Relaxed structures: HfZrAs2

In HfZrAs2, one As atom in 16 (next to 6 Zr) was replaced by P, Sn or Sb. All runs used one cell of 32 atoms, in which the atoms and the lattice relaxed.

P substituting for As (next to 6 Zr) in HfZrAs2 (P-6m2), 1 in 16, relaxed in PBE (VASP):
{"group": "P-6m2", "cell": {"a": 7.623, "c": 12.839}, "sites": [["As", "1d", "1/3", "2/3", 0.5], ["As", "2i", "2/3", "1/3", 0.2487], ["As", "3j", 0.0006, 0.5003, 0], ["As", "3k", 0.3336, 0.1668, 0.5], ["As", "6n", 0.167, 0.334, 0.2537], ["Hf", "2g", 0, 0, 0.3679], ["Hf", "6n", 0.501, 0.0021, 0.3678], ["P", "1a", 0, 0, 0], ["Zr", "2h", "1/3", "2/3", 0.1342], ["Zr", "6n", 0.3245, 0.1623, 0.1324]]}

Sn substituting for As (next to 6 Zr) in HfZrAs2 (P-6m2), 1 in 16, relaxed in PBE (VASP):
{"group": "P-6m2", "cell": {"a": 7.668, "c": 12.913}, "sites": [["As", "1d", "1/3", "2/3", 0.5], ["As", "2i", "2/3", "1/3", 0.2615], ["As", "3j", 0.5004, 0.0009, 0], ["As", "3k", 0.333, 0.1665, 0.5], ["As", "6n", 0.1658, 0.3316, 0.2525], ["Hf", "2g", 0, 0, 0.3693], ["Hf", "6n", 0.0048, 0.5024, 0.3691], ["Sn", "1a", 0, 0, 0], ["Zr", "2h", "1/3", "2/3", 0.1349], ["Zr", "6n", 0.3473, 0.1737, 0.1381]]}

Sb substituting for As (next to 6 Zr) in HfZrAs2 (P-6m2), 1 in 16, relaxed in PBE (VASP):
{"group": "P-6m2", "cell": {"a": 7.668, "c": 12.903}, "sites": [["As", "1d", "1/3", "2/3", 0.5], ["As", "2i", "2/3", "1/3", 0.2619], ["As", "3j", 0.5006, 0.0011, 0], ["As", "3k", 0.3327, 0.1663, 0.5], ["As", "6n", 0.166, 0.3321, 0.2528], ["Hf", "2g", 0, 0, 0.3689], ["Hf", "6n", 0.0042, 0.5021, 0.3689], ["Sb", "1a", 0, 0, 0], ["Zr", "2h", "1/3", "2/3", 0.1352], ["Zr", "6n", 0.3479, 0.1739, 0.1385]]}
